Relaxed structures: GaAl7N8

Biaxial strain was applied to GaAl7N8 in the (0001) plane. Positive strain is tensile. The atoms and the rest of the lattice relaxed, so that the only stress is the imposed one.

GaAl7N8 (P3m1), relaxed in PBE (VASP):
{"group": "P3m1", "cell": {"a": 3.139, "c": 20.193}, "sites": [["Al", "1b", "1/3", "2/3", 0.0018], ["Al", "1b", "1/3", "2/3", 0.2499], ["Al", "1b", "1/3", "2/3", 0.498], ["Al", "1c", "2/3", "1/3", 0.1258], ["Al", "1c", "2/3", "1/3", 0.3739], ["Al", "1c", "2/3", "1/3", 0.6219], ["Al", "1c", "2/3", "1/3", 0.8777], ["Ga", "1b", "1/3", "2/3", 0.7503], ["N", "1b", "1/3", "2/3", 0.0965], ["N", "1b", "1/3", "2/3", 0.3446], ["N", "1b", "1/3", "2/3", 0.5927], ["N", "1b", "1/3", "2/3", 0.8488], ["N", "1c", "2/3", "1/3", 0.2205], ["N", "1c", "2/3", "1/3", 0.4686], ["N", "1c", "2/3", "1/3", 0.7166], ["N", "1c", "2/3", "1/3", 0.9724]]}

GaAl7N8 (P3m1), -0.75% biaxial strain in the (0001) plane, relaxed in PBE (VASP):
{"group": "P3m1", "cell": {"a": 3.116, "c": 20.272}, "sites": [["Al", "1b", "1/3", "2/3", 0.002], ["Al", "1b", "1/3", "2/3", 0.2501], ["Al", "1b", "1/3", "2/3", 0.4983], ["Al", "1c", "2/3", "1/3", 0.1261], ["Al", "1c", "2/3", "1/3", 0.3742], ["Al", "1c", "2/3", "1/3", 0.6222], ["Al", "1c", "2/3", "1/3", 0.8779], ["Ga", "1b", "1/3", "2/3", 0.7505], ["N", "1b", "1/3", "2/3", 0.0962], ["N", "1b", "1/3", "2/3", 0.3443], ["N", "1b", "1/3", "2/3", 0.5925], ["N", "1b", "1/3", "2/3", 0.8485], ["N", "1c", "2/3", "1/3", 0.2203], ["N", "1c", "2/3", "1/3", 0.4684], ["N", "1c", "2/3", "1/3", 0.7164], ["N", "1c", "2/3", "1/3", 0.9721]]}

GaAl7N8 (P3m1), -1.5% biaxial strain in the (0001) plane, relaxed in PBE (VASP):
{"group": "P3m1", "cell": {"a": 3.092, "c": 20.349}, "sites": [["Al", "1b", "1/3", "2/3", 0.0022], ["Al", "1b", "1/3", "2/3", 0.2504], ["Al", "1b", "1/3", "2/3", 0.4985], ["Al", "1c", "2/3", "1/3", 0.1263], ["Al", "1c", "2/3", "1/3", 0.3745], ["Al", "1c", "2/3", "1/3", 0.6225], ["Al", "1c", "2/3", "1/3", 0.8781], ["Ga", "1b", "1/3", "2/3", 0.7508], ["N", "1b", "1/3", "2/3", 0.096], ["N", "1b", "1/3", "2/3", 0.3441], ["N", "1b", "1/3", "2/3", 0.5923], ["N", "1b", "1/3", "2/3", 0.8482], ["N", "1c", "2/3", "1/3", 0.22], ["N", "1c", "2/3", "1/3", 0.4682], ["N", "1c", "2/3", "1/3", 0.7161], ["N", "1c", "2/3", "1/3", 0.9719]]}

GaAl7N8 (P3m1), -2.25% biaxial strain in the (0001) plane, relaxed in PBE (VASP):
{"group": "P3m1", "cell": {"a": 3.069, "c": 20.425}, "sites": [["Al", "1b", "1/3", "2/3", 0.0024], ["Al", "1b", "1/3", "2/3", 0.2506], ["Al", "1b", "1/3", "2/3", 0.4988], ["Al", "1c", "2/3", "1/3", 0.1265], ["Al", "1c", "2/3", "1/3", 0.3747], ["Al", "1c", "2/3", "1/3", 0.6227], ["Al", "1c", "2/3", "1/3", 0.8783], ["Ga", "1b", "1/3", "2/3", 0.7512], ["N", "1b", "1/3", "2/3", 0.0957], ["N", "1b", "1/3", "2/3", 0.3439], ["N", "1b", "1/3", "2/3", 0.592], ["N", "1b", "1/3", "2/3", 0.848], ["N", "1c", "2/3", "1/3", 0.2198], ["N", "1c", "2/3", "1/3", 0.4679], ["N", "1c", "2/3", "1/3", 0.7159], ["N", "1c", "2/3", "1/3", 0.9716]]}

GaAl7N8 (P3m1), -2.25% biaxial strain in the (0001) plane, other dimensions held, relaxed in PBE (VASP):
{"group": "P3m1", "cell": {"a": 3.069, "c": 20.193}, "sites": [["Al", "1b", "1/3", "2/3", 0.0022], ["Al", "1b", "1/3", "2/3", 0.2504], ["Al", "1b", "1/3", "2/3", 0.4985], ["Al", "1c", "2/3", "1/3", 0.1263], ["Al", "1c", "2/3", "1/3", 0.3745], ["Al", "1c", "2/3", "1/3", 0.6225], ["Al", "1c", "2/3", "1/3", 0.8781], ["Ga", "1b", "1/3", "2/3", 0.7509], ["N", "1b", "1/3", "2/3", 0.0959], ["N", "1b", "1/3", "2/3", 0.3441], ["N", "1b", "1/3", "2/3", 0.5922], ["N", "1b", "1/3", "2/3", 0.8482], ["N", "1c", "2/3", "1/3", 0.22], ["N", "1c", "2/3", "1/3", 0.4682], ["N", "1c", "2/3", "1/3", 0.7161], ["N", "1c", "2/3", "1/3", 0.9719]]}
